Crystal record: CuAg2InTiSe4 (P-42m)

CuAg2InTiSe4 was built from Ag3InTiSe4 (P-43m) by replacing 33.3% of the Ag by Cu in an ordered pattern.

How was it computed?
Structure relaxed by HSE06 in the program VASP. Relaxed separately: r2SCAN (VASP), the machine-learned potential MACE-MPA-0 and rMS-RPBEl (VASP).

Computing times, on virtual CPUs of a shared Intel Xeon server
Method | k-points | One run
HSE06 (VASP) | 3×3×3 | not given
r2SCAN (VASP) | 4×4×4 | not given
rMS-RPBEl (VASP) | 4×4×4 | not given
SCAN (GPAW) | 4×4×4 | 7.2 min on 8 CPUs
M06-SX (VASP) | 3×3×3 | not given
MACE-MPA-0 | n/a | under 1 s on 1 CPU
One run is the wall time to compute the 9-atom cell from scratch, at fixed geometry with those k-points, plus any analysis of its bands, orbitals and charges, which differs between methods. Semilocal runs correct the energies, forces and stresses of HSE06 (VASP) and M06-SX (VASP) for a coarse k-mesh, and a single run's time leaves them out.

A machine-learned potential finds that this structure, once disturbed, distorts and gains at least 9 meV per atom. rMS-RPBEl is a regularised meta-GGA “made simple”, meant for molecules on metals. rMS-RPBEl typically makes a semiconductor's gap 0.8 eV too narrow. The HSE06 k-mesh is coarse, which can put its gap about 0.05 eV off.

What does the calculation predict?
Property | Method and value
Band gap (eV) | HSE06 gives 2.05, r2SCAN gives 1.35, rMS-RPBEl gives 1.31
Formation energy (eV/atom) | HSE06 gives −0.614, r2SCAN gives −0.562, MACE-MPA-0 gives −0.458, rMS-RPBEl gives −0.418
Volume per atom (Å³) | HSE06 gives 27.38, r2SCAN gives 26.72, MACE-MPA-0 gives 28.00, rMS-RPBEl gives 27.24
Harmonic-mean electron mass (m_e) | HSE06 gives 0.786, r2SCAN gives 0.739, rMS-RPBEl gives 0.772

In HSE06 the gap is indirect.

What is known of its stability?
At 0 K, PBEsol in the program VASP finds it unstable against strain.

Where are the atoms?
data_CuAg2InTiSe4
_symmetry_space_group_name_H-M 'P-42m'
_symmetry_Int_Tables_number 111
_cell_length_a 6.424
_cell_length_b 6.424
_cell_length_c 5.972
_cell_angle_alpha 90
_cell_angle_beta 90
_cell_angle_gamma 90
loop_
_atom_site_label
_atom_site_fract_x
_atom_site_fract_y
_atom_site_fract_z
Ti1 0.5 0.5 0.5
Se1 0.2882 0.7118 0.2595
Cu1 0.5 0.5 0
Ag1 0 0.5 0.5
In1 0 0 0

In has 4 Se at 3.04 Å.